Relaxed structures: MoSTe

In MoSTe, every Mo atom was replaced by Nb, Sn or Re. Each began in the structure of MoSTe, and the atoms and the lattice relaxed within its symmetry.

SnSTe (P63mc), unstable to distortion according to a learned potential, relaxed in PBE+D3(BJ) (VASP):
{"group": "P6_3mc", "cell": {"a": 3.559, "c": 14.069}, "sites": [["S", "2b", "1/3", "2/3", 0.3852], ["Sn", "2b", "1/3", "2/3", 0.7726], ["Te", "2b", "1/3", "2/3", 0.0922]]}

NbSTe (P63mc), held on the lattice of MoSTe, relaxed in PBE+D3(BJ) (VASP):
{"group": "P6_3mc", "cell": {"a": 3.317, "c": 12.76}, "sites": [["Nb", "2b", "1/3", "2/3", 0.7637], ["S", "2b", "1/3", "2/3", 0.3812], ["Te", "2b", "1/3", "2/3", 0.105]]}
